Relaxed structures: Ca2TiPtO6

Biaxial strain was applied to Ca2TiPtO6 in the (010) plane. Positive strain is tensile. Indices refer to the conventional cell of the ordered crystal (C2/m). The atoms and the rest of the lattice relaxed, so that the only stress is the imposed one.

Ca2TiPtO6 (C2/m), -1% biaxial strain in the (010) plane, relaxed in PBEsol (VASP):
{"group": "C2/m", "cell": {"a": 9.787, "b": 3.068, "c": 7.275, "beta": 90.93}, "sites": [["Ca", "4i", 0.2452, 0.5, 0.2466], ["O", "4i", 0.0714, 0, 0.2456], ["O", "4i", 0.1264, 0.5, 0.9457], ["O", "4i", 0.1318, 0.5, 0.5457], ["Pt", "2c", 0, 0, 0.5], ["Ti", "2a", 0, 0, 0]]}

Ca2TiPtO6 (C2/m), -0.5% biaxial strain in the (010) plane, relaxed in PBEsol (VASP):
{"group": "C2/m", "cell": {"a": 9.836, "b": 3.062, "c": 7.311, "beta": 90.93}, "sites": [["Ca", "4i", 0.2449, 0.5, 0.2467], ["O", "4i", 0.0708, 0, 0.2457], ["O", "4i", 0.1262, 0.5, 0.9461], ["O", "4i", 0.1317, 0.5, 0.5456], ["Pt", "2c", 0, 0, 0.5], ["Ti", "2a", 0, 0, 0]]}

Ca2TiPtO6 (C2/m), +0.5% biaxial strain in the (010) plane, relaxed in PBEsol (VASP):
{"group": "C2/m", "cell": {"a": 9.935, "b": 3.049, "c": 7.385, "beta": 90.93}, "sites": [["Ca", "4i", 0.2442, 0.5, 0.2469], ["O", "4i", 0.0698, 0, 0.2459], ["O", "4i", 0.1257, 0.5, 0.9469], ["O", "4i", 0.1315, 0.5, 0.5456], ["Pt", "2c", 0, 0, 0.5], ["Ti", "2a", 0, 0, 0]]}

Ca2TiPtO6 (C2/m), +1% biaxial strain in the (010) plane, relaxed in PBEsol (VASP):
{"group": "C2/m", "cell": {"a": 9.985, "b": 3.043, "c": 7.422, "beta": 90.93}, "sites": [["Ca", "4i", 0.2438, 0.5, 0.2471], ["O", "4i", 0.0694, 0, 0.2461], ["O", "4i", 0.1254, 0.5, 0.9472], ["O", "4i", 0.1313, 0.5, 0.5456], ["Pt", "2c", 0, 0, 0.5], ["Ti", "2a", 0, 0, 0]]}

Ca2TiPtO6 (C2/m), +1% biaxial strain in the (010) plane, other dimensions held, relaxed in PBEsol (VASP):
{"group": "C2/m", "cell": {"a": 9.985, "b": 3.055, "c": 7.422, "beta": 90.93}, "sites": [["Ca", "4i", 0.2436, 0.5, 0.247], ["O", "4i", 0.0695, 0, 0.246], ["O", "4i", 0.1252, 0.5, 0.9473], ["O", "4i", 0.131, 0.5, 0.5454], ["Pt", "2c", 0, 0, 0.5], ["Ti", "2a", 0, 0, 0]]}
